Crystal record: AgSbO2 (R-3m)

This crystal was modelled from InBiO2 (R-3m) by replacing Bi by Sb, then replacing In by Ag.

How was it computed?
r2SCAN: meta-GGA DFT (our DFT code), gave the structure
HSE06: hybrid DFT (our DFT code), relaxed for itself
PBEsol: plane-wave DFT (our DFT code), relaxed for itself

Computing times, on virtual CPUs of a shared AMD EPYC server
Method | k-points | One run
r2SCAN (our DFT code) | 12×12×12 | 44 s on 1 CPU
r2SCAN (VASP) | 12×12×12 | not given
PBEsol (our DFT code) | 12×12×12 | 30 s on 1 CPU
r2SCAN+D3(BJ) (VASP) | 12×12×12 | not given
MS0 (VASP) | 12×12×12 | not given
HSE06 (our DFT code) | 10×10×10 | 34 s on 6 CPUs
RPA@r2SCAN (VASP) | n/a | not given
One run is the wall time to compute the 4-atom cell from scratch, at fixed geometry with those k-points, plus any analysis of its bands, orbitals and charges, which differs between methods. The RPA's time for a cell covers about twenty starts of its program, on the primitive cell and several k-meshes, which count as one run.

A machine-learned potential finds that this structure, once disturbed, distorts and gains at least 505 meV per atom. The Fermi velocity is from interpolated bands, which at times puts it 10 to 20% too low. HSE06 tends to make a metal's bands too wide and its moments too large, so a GGA is often nearer to measurement. The density of states is a broadened average over interpolated bands, and can be 20% or more from the value at the Fermi level itself.

Where are the atoms?
Trigonal, R-3m (No. 166, hexagonal axes), with a = 3.284 Å, c = 19.862 Å
O 6c (0, 0, 0.0985)
Ag 3b (0, 0, 1/2)
Sb 3a (0, 0, 0)

What does the calculation predict?
Property | Method and value
Formation energy (eV/atom) | r2SCAN gives −0.281, HSE06 gives −0.041, PBEsol gives −0.249
Volume per atom (Å³) | r2SCAN gives 15.46, HSE06 gives 15.84, PBEsol gives 15.23
Density of states at E_F (states/eV per atom) | r2SCAN gives 0.62, HSE06 gives 0.21, PBEsol gives 1.06
Highest phonon at Γ (cm⁻¹) | HSE06 gives 665, PBEsol gives 462
Mean Fermi velocity (10⁵ m/s) | r2SCAN gives 3.1, HSE06 gives 3.5, PBEsol gives 2.7

It has no band gap in r2SCAN, and the states at the Fermi level are mainly O p and Ag d. It has none in HSE06 either. In VASP, r2SCAN gives a formation energy of −0.327 eV/atom and a density of states at E_F of 0.70 states/eV per atom.

What is known of its stability?
At 0 K, PBEsol finds it unstable, with imaginary vibration at the zone centre (down to 152i cm⁻¹). The RPA's numerical error is about 5 meV per atom in a crystal with a clear gap and 15 in one without, or at times three times that, so it doesn't resolve smaller differences. In RPA@r2SCAN (VASP), at the r2SCAN geometry, this crystal's formation energy from the elements is −0.202 eV/atom.